Relaxed structures: SiC3

One point defect at a time was put into strained SiC3: C vacancy (next to 4 C); C vacancy (next to 3 C and 1 Si); C-on-Si antisite. The perfect cell has 28 atoms. Its lattice was held, and the atoms relaxed.

A neutral C vacancy (next to 4 C) in SiC3 (R3m), under -0.75% of biaxial strain in the (0001) plane ({111} on the underlying cubic axes), 28-atom cell, spin-polarized, relaxed in PBEsol (GPAW):
{"group": "R3", "cell": {"a": 7.407, "c": 14.067}, "sites": [["C", "3a", 0, 0, 0.2481], ["C", "3a", 0, 0, 0.7794], ["C", "9b", 0.0414, 0.2372, 0.4425], ["C", "9b", 0.0473, 0.2359, 0.9245], ["C", "9b", 0.0507, 0.2339, 0.816], ["C", "9b", 0.1022, 0.7247, 0.7754], ["C", "9b", 0.1359, 0.7018, 0.1467], ["C", "9b", 0.1426, 0.7109, 0.2542], ["Si", "3a", 0, 0, 0.6439], ["Si", "9b", 0.0484, 0.2338, 0.3051], ["Si", "9b", 0.142, 0.7153, 0.6463]]}

A neutral C vacancy (next to 3 C and 1 Si) in SiC3 (R3m), under -0.75% of biaxial strain in the (0001) plane ({111} on the underlying cubic axes), 28-atom cell, spin-polarized, relaxed in PBEsol (GPAW):
{"group": "R3", "cell": {"a": 7.407, "c": 14.067}, "sites": [["C", "3a", 0, 0, 0.8602], ["C", "3a", 0, 0, 0.9675], ["C", "9b", 0.0325, 0.2273, 0.1593], ["C", "9b", 0.0482, 0.2371, 0.6275], ["C", "9b", 0.0532, 0.4413, 0.1902], ["C", "9b", 0.144, 0.7056, 0.8647], ["C", "9b", 0.1501, 0.7143, 0.975], ["C", "9b", 0.1549, 0.7185, 0.4895], ["Si", "3a", 0, 0, 0.3834], ["Si", "9b", 0.0446, 0.2367, 0.0236], ["Si", "9b", 0.1442, 0.714, 0.3528]]}

A neutral C-on-Si antisite in SiC3 (R3m), under -0.75% of biaxial strain in the (0001) plane ({111} on the underlying cubic axes), 28-atom cell, relaxed in PBEsol (GPAW):
{"group": "R3", "cell": {"a": 7.407, "c": 14.067}, "sites": [["C", "3a", 0, 0, 0.0648], ["C", "3a", 0, 0, 0.1931], ["C", "3a", 0, 0, 0.5761], ["C", "3a", 0, 0, 0.6845], ["C", "9b", 0.0448, 0.2348, 0.8727], ["C", "9b", 0.0487, 0.2393, 0.2385], ["C", "9b", 0.0533, 0.2387, 0.3484], ["C", "9b", 0.1427, 0.7125, 0.2067], ["C", "9b", 0.1482, 0.7125, 0.5784], ["C", "9b", 0.1636, 0.7082, 0.6908], ["Si", "9b", 0.0499, 0.2421, 0.7375], ["Si", "9b", 0.1437, 0.7193, 0.0708]]}
